Relaxed structures: KCrSe2

Biaxial strain was applied to KCrSe2 in the (0001) plane. Positive strain is tensile. The atoms and the rest of the lattice relaxed, so that the only stress is the imposed one.

KCrSe2 (R-3m), +0.5% biaxial strain in the (0001) plane, spin-polarized, relaxed in PBE (VASP):
{"group": "R-3m", "cell": {"a": 3.879, "c": 22.166}, "sites": [["Cr", "3a", 0, 0, 0], ["K", "3b", 0, 0, 0.5], ["Se", "6c", 0, 0, 0.2742]]}

KCrSe2 (R-3m), +1% biaxial strain in the (0001) plane, spin-polarized, relaxed in PBE (VASP):
{"group": "R-3m", "cell": {"a": 3.898, "c": 22.091}, "sites": [["Cr", "3a", 0, 0, 0], ["K", "3b", 0, 0, 0.5], ["Se", "6c", 0, 0, 0.2743]]}

KCrSe2 (R-3m), +1.5% biaxial strain in the (0001) plane, spin-polarized, relaxed in PBE (VASP):
{"group": "R-3m", "cell": {"a": 3.918, "c": 22.017}, "sites": [["Cr", "3a", 0, 0, 0], ["K", "3b", 0, 0, 0.5], ["Se", "6c", 0, 0, 0.2744]]}

KCrSe2 (R-3m), +1.5% biaxial strain in the (0001) plane, other dimensions held, spin-polarized, relaxed in PBE (VASP):
{"group": "R-3m", "cell": {"a": 3.918, "c": 22.24}, "sites": [["Cr", "3a", 0, 0, 0], ["K", "3b", 0, 0, 0.5], ["Se", "6c", 0, 0, 0.2747]]}
